Relaxed structures: Te

In pure Te, every Te atom was replaced by S or Se. Each began in the structure of Te, and the atoms and the lattice relaxed within its symmetry.

Te (P3121), relaxed in LDA (GPAW):
{"group": "P3_121", "cell": {"a": 4.255, "c": 5.917}, "sites": [["Te", "3a", 0, 0.2872, "2/3"]]}

S (P3121), relaxed in LDA (GPAW) (doubtful):
{"group": "P3_121", "cell": {"a": 4.035, "c": 4.435}, "sites": [["S", "3a", 0, 0.2106, "2/3"]]}

Se (P3121), relaxed in LDA (GPAW):
{"group": "P3_121", "cell": {"a": 3.928, "c": 5.124}, "sites": [["Se", "3a", 0, 0.2575, "2/3"]]}
